Relaxed structures: CdSe

Biaxial strain was applied to CdSe in the (11-20) plane. Positive strain is tensile. The atoms and the rest of the lattice relaxed, so that the only stress is the imposed one.

CdSe (P63mc), -0.8% biaxial strain in the (11-20) plane, relaxed in r2SCAN (VASP):
{"group": "Cmc2_1", "cell": {"a": 4.383, "b": 7.463, "c": 7.028}, "sites": [["Cd", "4a", 0, 0.3341, 0.0005], ["Se", "4a", 0, 0.3301, 0.6227]]}

CdSe (P63mc), +0.8% biaxial strain in the (11-20) plane, relaxed in r2SCAN (VASP):
{"group": "Cmc2_1", "cell": {"a": 4.305, "b": 7.583, "c": 7.141}, "sites": [["Cd", "4a", 0, 0.333, 0.4986], ["Se", "4a", 0, 0.336, 0.1246]]}

CdSe (P63mc), +1.6% biaxial strain in the (11-20) plane, relaxed in r2SCAN (VASP):
{"group": "Cmc2_1", "cell": {"a": 4.269, "b": 7.643, "c": 7.198}, "sites": [["Cd", "4a", 0, 0.3329, 0.4978], ["Se", "4a", 0, 0.3383, 0.1254]]}

CdSe (P63mc), +1.6% biaxial strain in the (11-20) plane, other dimensions held, relaxed in r2SCAN (VASP):
{"group": "Cmc2_1", "cell": {"a": 4.343, "b": 7.643, "c": 7.198}, "sites": [["Cd", "4a", 0, 0.3331, 0.4988], ["Se", "4a", 0, 0.3357, 0.1244]]}
